Relaxed structures: HfNb2VO8

A uniaxial stress strained HfNb2VO8 along [001]. Positive strain is tensile. Indices refer to the conventional cell of the ordered crystal (Cmmm). The atoms and the rest of the lattice relaxed, so that the only stress is the imposed one.

HfNb2VO8 (Cmmm), -0.8% uniaxial strain along [001], spin-polarized, relaxed in PBEsol (Quantum ESPRESSO):
{"group": "Cmmm", "cell": {"a": 6.675, "b": 6.776, "c": 6.028}, "sites": [["Hf", "2a", 0, 0, 0], ["Nb", "4l", 0, 0.5, 0.2597], ["O", "4i", 0, 0.3052, 0], ["O", "4j", 0, 0.2945, 0.5], ["O", "8o", 0.202, 0, 0.2596], ["V", "2d", 0, 0, 0.5]]}

HfNb2VO8 (Cmmm), +0.8% uniaxial strain along [001], spin-polarized, relaxed in PBEsol (Quantum ESPRESSO):
{"group": "Cmmm", "cell": {"a": 6.644, "b": 6.737, "c": 6.125}, "sites": [["Hf", "2a", 0, 0, 0], ["Nb", "4l", 0, 0.5, 0.2602], ["O", "4i", 0, 0.3071, 0], ["O", "4j", 0, 0.2964, 0.5], ["O", "8o", 0.201, 0, 0.2586], ["V", "2d", 0, 0, 0.5]]}

HfNb2VO8 (Cmmm), +1.6% uniaxial strain along [001], spin-polarized, relaxed in PBEsol (Quantum ESPRESSO):
{"group": "Cmmm", "cell": {"a": 6.628, "b": 6.718, "c": 6.173}, "sites": [["Hf", "2a", 0, 0, 0], ["Nb", "4l", 0, 0.5, 0.2605], ["O", "4i", 0, 0.308, 0], ["O", "4j", 0, 0.2971, 0.5], ["O", "8o", 0.2006, 0, 0.258], ["V", "2d", 0, 0, 0.5]]}

HfNb2VO8 (Cmmm), +1.6% uniaxial strain along [001], other dimensions held, spin-polarized, relaxed in PBEsol (Quantum ESPRESSO):
{"group": "Cmmm", "cell": {"a": 6.66, "b": 6.756, "c": 6.173}, "sites": [["Hf", "2a", 0, 0, 0], ["Nb", "4l", 0, 0.5, 0.2602], ["O", "4i", 0, 0.3079, 0], ["O", "4j", 0, 0.2979, 0.5], ["O", "8o", 0.2009, 0, 0.2577], ["V", "2d", 0, 0, 0.5]]}
